Computed properties of Hf2V2SiGe (Cmmm)

This crystal was built from HfVGe (I4/mmm) by replacing 50% of the Ge by Si in an ordered pattern, then rearranging the Si and Ge atoms into a pattern of space group Cmmm.

Structure relaxed by r2SCAN in the program VASP. Also run on that structure: BLYP (VASP). Relaxed separately: PBEsol (Quantum ESPRESSO) and the machine-learned potential MACE-MPA-0.

Computing times, on virtual CPUs of a shared Intel Xeon server
Method | k-points | One run
r2SCAN (VASP) | 6×6×6 | not given
r2SCAN (GPAW) | 6×6×6 | 7.6 min on 8 CPUs
PBEsol (Quantum ESPRESSO) | 6×6×6 | not given
BLYP (VASP) | 6×6×6 | not given
MS1 (VASP) | 6×6×6 | not given
MACE-MPA-0 | n/a | under 1 s on 1 CPU
One run is the wall time to compute the 12-atom cell from scratch, at fixed geometry with those k-points, plus any analysis of its bands, orbitals and charges, which differs between methods.

The density of states is a broadened average over interpolated bands, and can be 20% or more from the value at the Fermi level itself. The k-mesh alone can make changes of about 3% in the density of states, so its trend here is hardly resolved.

data_Hf2V2SiGe
_symmetry_space_group_name_H-M 'Cmmm'
_symmetry_Int_Tables_number 65
_cell_length_a 5.209
_cell_length_b 14.268
_cell_length_c 5.206
_cell_angle_alpha 90
_cell_angle_beta 90
_cell_angle_gamma 90
loop_
_atom_site_label
_atom_site_fract_x
_atom_site_fract_y
_atom_site_fract_z
V1 0.2446 0 0.2554
Si1 0 0.1281 0.5
Ge1 0 0.3731 0
Hf1 0 0.322 0.5
Hf2 0 0.176 0

Method | Formation energy (eV/atom) | Volume per atom (Å³) | Density of states within 0.4 eV of E_F (states/eV per atom)
r2SCAN | −0.728 | 16.12 | 0.51
PBEsol | −0.716 | 15.83 | 0.57
MACE-MPA-0 | −0.649 | 16.30 | n/a
BLYP | n/a | n/a | 0.60

It has no band gap in r2SCAN, and the states at the Fermi level are mainly V d and Hf d.

At 0 K, MACE-MPA-0 finds it unstable, with imaginary vibration at the zone centre (down to 111i cm⁻¹).